Relaxed structures: Hf2ZrCN2

One point defect at a time was put into Hf2ZrCN2: C vacancy; N vacancy; Zr vacancy. The perfect cell has 30 atoms. Its lattice was held, and the atoms relaxed.

A neutral C vacancy in Hf2ZrCN2 (I4/mmm), 30-atom cell, relaxed in PBE (Quantum ESPRESSO):
{"group": "I4/m", "cell": {"a": 7.255, "c": 13.862}, "sites": [["C", "8h", 0.1006, 0.3025, 0.5], ["Hf", "4e", 0, 0, 0.1715], ["Hf", "16i", 0.1019, 0.3027, 0.3363], ["N", "4e", 0, 0, 0.3289], ["N", "16i", 0.1, 0.2993, 0.1708], ["Zr", "2b", 0, 0, 0.5], ["Zr", "8h", 0.1044, 0.3058, 0]]}

A neutral N vacancy in Hf2ZrCN2 (I4/mmm), 30-atom cell, relaxed in PBE (Quantum ESPRESSO):
{"group": "I4", "cell": {"a": 7.255, "c": 13.862}, "sites": [["C", "2a", 0, 0, 0.3007], ["C", "8c", 0.0999, 0.3, 0.7996], ["Hf", "2a", 0, 0, 0.1368], ["Hf", "2a", 0, 0, 0.4615], ["Hf", "8c", 0.1012, 0.3012, 0.9636], ["Hf", "8c", 0.1068, 0.3095, 0.6355], ["N", "2a", 0, 0, 0.9698], ["N", "8c", 0.0999, 0.3011, 0.1297], ["N", "8c", 0.1004, 0.3001, 0.4705], ["Zr", "2a", 0, 0, 0.8027], ["Zr", "8c", 0.101, 0.3005, 0.301]]}

A neutral Zr vacancy in Hf2ZrCN2 (I4/mmm), 30-atom cell, relaxed in PBE (Quantum ESPRESSO):
{"group": "I4/m", "cell": {"a": 7.255, "c": 13.862}, "sites": [["C", "2b", 0, 0, 0.5], ["C", "8h", 0.1018, 0.3059, 0], ["Hf", "4e", 0, 0, 0.3381], ["Hf", "16i", 0.0968, 0.2954, 0.1619], ["N", "4e", 0, 0, 0.1774], ["N", "16i", 0.101, 0.3001, 0.3308], ["Zr", "8h", 0.1078, 0.3013, 0.5]]}
